Relaxed structures: InBr

A uniaxial stress strained InBr along [100]. Positive strain is tensile. The atoms and the rest of the lattice relaxed, so that the only stress is the imposed one.

InBr (Cmcm), relaxed in LDA (GPAW):
{"group": "Cmcm", "cell": {"a": 4.393, "b": 11.771, "c": 4.392}, "sites": [["Br", "4c", 0, 0.1487, 0.75], ["In", "4c", 0, 0.3988, 0.75]]}

InBr (Cmcm), -2% uniaxial strain along [100], relaxed in rev-vdW-DF2 (VASP):
{"group": "Cmcm", "cell": {"a": 4.419, "b": 12.364, "c": 4.69}, "sites": [["Br", "4c", 0, 0.1482, 0.25], ["In", "4c", 0, 0.394, 0.25]]}

InBr (Cmcm), -2% uniaxial strain along [100], relaxed in LDA (GPAW):
{"group": "Cmcm", "cell": {"a": 4.305, "b": 11.813, "c": 4.447}, "sites": [["Br", "4c", 0, 0.15, 0.25], ["In", "4c", 0, 0.3997, 0.25]]}

InBr (Cmcm), -1% uniaxial strain along [100], relaxed in rev-vdW-DF2 (VASP):
{"group": "Cmcm", "cell": {"a": 4.464, "b": 12.352, "c": 4.659}, "sites": [["Br", "4c", 0, 0.1478, 0.25], ["In", "4c", 0, 0.3937, 0.25]]}

InBr (Cmcm), -1% uniaxial strain along [100], relaxed in LDA (GPAW):
{"group": "Cmcm", "cell": {"a": 4.349, "b": 11.791, "c": 4.419}, "sites": [["Br", "4c", 0, 0.1493, 0.25], ["In", "4c", 0, 0.3992, 0.25]]}

InBr (Cmcm), +1% uniaxial strain along [100], relaxed in rev-vdW-DF2 (VASP):
{"group": "Cmcm", "cell": {"a": 4.555, "b": 12.328, "c": 4.597}, "sites": [["Br", "4c", 0, 0.147, 0.25], ["In", "4c", 0, 0.3929, 0.25]]}

InBr (Cmcm), +1% uniaxial strain along [100], relaxed in LDA (GPAW):
{"group": "Cmcm", "cell": {"a": 4.437, "b": 11.751, "c": 4.363}, "sites": [["Br", "4c", 0, 0.148, 0.75], ["In", "4c", 0, 0.3983, 0.75]]}

InBr (Cmcm), +2% uniaxial strain along [100], relaxed in rev-vdW-DF2 (VASP):
{"group": "Cmcm", "cell": {"a": 4.6, "b": 12.315, "c": 4.568}, "sites": [["Br", "4c", 0, 0.1467, 0.75], ["In", "4c", 0, 0.3924, 0.75]]}

InBr (Cmcm), +2% uniaxial strain along [100], relaxed in LDA (GPAW):
{"group": "Cmcm", "cell": {"a": 4.481, "b": 11.733, "c": 4.336}, "sites": [["Br", "4c", 0, 0.1475, 0.75], ["In", "4c", 0, 0.3978, 0.75]]}

InBr (Cmcm), +2% uniaxial strain along [100], relaxed in r2SCAN+rVV10 (VASP):
{"group": "Cmcm", "cell": {"a": 4.608, "b": 12.184, "c": 4.472}, "sites": [["Br", "4c", 0, 0.1506, 0.75], ["In", "4c", 0, 0.395, 0.75]]}

InBr (Cmcm), +2% uniaxial strain along [100], other dimensions held, relaxed in rev-vdW-DF2 (VASP):
{"group": "Cmcm", "cell": {"a": 4.6, "b": 12.338, "c": 4.627}, "sites": [["Br", "4c", 0, 0.1463, 0.25], ["In", "4c", 0, 0.3917, 0.25]]}

InBr (Cmcm), +2% uniaxial strain along [100], other dimensions held, relaxed in LDA (GPAW):
{"group": "Cmcm", "cell": {"a": 4.481, "b": 11.762, "c": 4.392}, "sites": [["Br", "4c", 0, 0.1474, 0.75], ["In", "4c", 0, 0.3974, 0.75]]}
